Relaxed structures: TiMoSe4

In TiMoSe4, one Mo atom in 4 was replaced by Al, V or Ta. All runs used one cell of 24 atoms, in which the atoms and the lattice relaxed.

TiMoSe4 (P-6m2), relaxed in optB88-vdW (CP2K):
{"group": "P-6m2", "cell": {"a": 3.425, "c": 13.025}, "sites": [["Mo", "1a", 0, 0, 0], ["Se", "2g", 0, 0, 0.3742], ["Se", "2h", "1/3", "2/3", 0.1268], ["Ti", "1d", "1/3", "2/3", 0.5]]}

Al substituting for Mo in TiMoSe4 (P-6m2), 1 in 4, relaxed in r2SCAN+D3(BJ) (VASP):
{"group": "P-6m2", "cell": {"a": 6.86, "c": 12.758}, "sites": [["Al", "1a", 0, 0, 0], ["Mo", "3j", 0.0034, 0.5017, 0], ["Se", "2g", 0, 0, 0.3738], ["Se", "2i", "2/3", "1/3", 0.1255], ["Se", "6n", 0, 0.5, 0.3737], ["Se", "6n", 0.1679, 0.3358, 0.1267], ["Ti", "1f", "2/3", "1/3", 0.5], ["Ti", "3k", 0.1667, 0.3334, 0.5]]}

Al substituting for Mo in TiMoSe4 (P-6m2), 1 in 4, relaxed in rev-vdW-DF2 (VASP):
{"group": "P-6m2", "cell": {"a": 6.861, "c": 12.647}, "sites": [["Al", "1a", 0, 0, 0], ["Mo", "3j", 0.0016, 0.5008, 0], ["Se", "2g", 0, 0, 0.3715], ["Se", "2i", "2/3", "1/3", 0.1285], ["Se", "6n", 0, 0.5, 0.3714], ["Se", "6n", 0.1683, 0.3366, 0.1292], ["Ti", "1f", "2/3", "1/3", 0.5], ["Ti", "3k", 0.1667, 0.3334, 0.5]]}

Al substituting for Mo in TiMoSe4 (P-6m2), 1 in 4, relaxed in optB88-vdW (CP2K):
{"group": "P-6m2", "cell": {"a": 6.939, "c": 12.91}, "sites": [["Al", "1a", 0, 0, 0], ["Mo", "3j", 0.0024, 0.5012, 0], ["Se", "2g", 0, 0, 0.3741], ["Se", "2i", "2/3", "1/3", 0.1262], ["Se", "6n", 0.1681, 0.3362, 0.1269], ["Se", "6n", 0.5, 0, 0.3739], ["Ti", "1f", "2/3", "1/3", 0.5], ["Ti", "3k", 0.1668, 0.3337, 0.5]]}

V substituting for Mo in TiMoSe4 (P-6m2), 1 in 4, relaxed in r2SCAN+D3(BJ) (VASP):
{"group": "P-6m2", "cell": {"a": 6.794, "c": 12.716}, "sites": [["Mo", "3j", 0.5003, 0.0006, 0], ["Se", "2g", 0, 0, 0.3728], ["Se", "2i", "2/3", "1/3", 0.1275], ["Se", "6n", 0.0001, 0.5001, 0.3726], ["Se", "6n", 0.1638, 0.3276, 0.1249], ["Ti", "1f", "2/3", "1/3", 0.5], ["Ti", "3k", 0.1667, 0.3334, 0.5], ["V", "1a", 0, 0, 0]]}

V substituting for Mo in TiMoSe4 (P-6m2), 1 in 4, relaxed in rev-vdW-DF2 (VASP):
{"group": "P-6m2", "cell": {"a": 6.789, "c": 12.65}, "sites": [["Mo", "3j", 0.5004, 0.0008, 0], ["Se", "2g", 0, 0, 0.3708], ["Se", "2i", "2/3", "1/3", 0.1298], ["Se", "6n", 0.0002, 0.5001, 0.3707], ["Se", "6n", 0.1638, 0.3276, 0.1271], ["Ti", "1f", "2/3", "1/3", 0.5], ["Ti", "3k", 0.1667, 0.3334, 0.5], ["V", "1a", 0, 0, 0]]}

V substituting for Mo in TiMoSe4 (P-6m2), 1 in 4, relaxed in optB88-vdW (CP2K):
{"group": "P-6m2", "cell": {"a": 6.868, "c": 12.91}, "sites": [["Mo", "3j", 0.5003, 0.0007, 0], ["Se", "2g", 0, 0, 0.3734], ["Se", "2i", "2/3", "1/3", 0.1277], ["Se", "6n", 0.0001, 0.5001, 0.3733], ["Se", "6n", 0.1639, 0.3278, 0.125], ["Ti", "1f", "2/3", "1/3", 0.5], ["Ti", "3k", 0.1667, 0.3333, 0.5], ["V", "1a", 0, 0, 0]]}

Ta substituting for Mo in TiMoSe4 (P-6m2), 1 in 4, relaxed in r2SCAN+D3(BJ) (VASP):
{"group": "P-6m2", "cell": {"a": 6.827, "c": 12.763}, "sites": [["Mo", "3j", 0.0005, 0.5003, 0], ["Se", "2g", 0, 0, 0.3734], ["Se", "2i", "2/3", "1/3", 0.1261], ["Se", "6n", 0.1685, 0.337, 0.1278], ["Se", "6n", 0.5, 0.0001, 0.3735], ["Ta", "1a", 0, 0, 0], ["Ti", "1f", "2/3", "1/3", 0.5], ["Ti", "3k", 0.1666, 0.3333, 0.5]]}

Ta substituting for Mo in TiMoSe4 (P-6m2), 1 in 4, relaxed in rev-vdW-DF2 (VASP):
{"group": "P-6m2", "cell": {"a": 6.821, "c": 12.701}, "sites": [["Mo", "3j", 0.0007, 0.5003, 0], ["Se", "2g", 0, 0, 0.3715], ["Se", "2i", "2/3", "1/3", 0.1283], ["Se", "6n", 0.1686, 0.3372, 0.1301], ["Se", "6n", 0.5001, 0.0001, 0.3716], ["Ta", "1a", 0, 0, 0], ["Ti", "1f", "2/3", "1/3", 0.5], ["Ti", "3k", 0.1666, 0.3333, 0.5]]}

Ta substituting for Mo in TiMoSe4 (P-6m2), 1 in 4, relaxed in optB88-vdW (CP2K):
{"group": "P-6m2", "cell": {"a": 6.898, "c": 12.976}, "sites": [["Mo", "3j", 0.0003, 0.5001, 0], ["Se", "2g", 0, 0, 0.3742], ["Se", "2i", "2/3", "1/3", 0.1263], ["Se", "6n", 0.1681, 0.3362, 0.1275], ["Se", "6n", 0.5, 0.0001, 0.3742], ["Ta", "1a", 0, 0, 0], ["Ti", "1f", "2/3", "1/3", 0.5], ["Ti", "3k", 0.1666, 0.3332, 0.5]]}
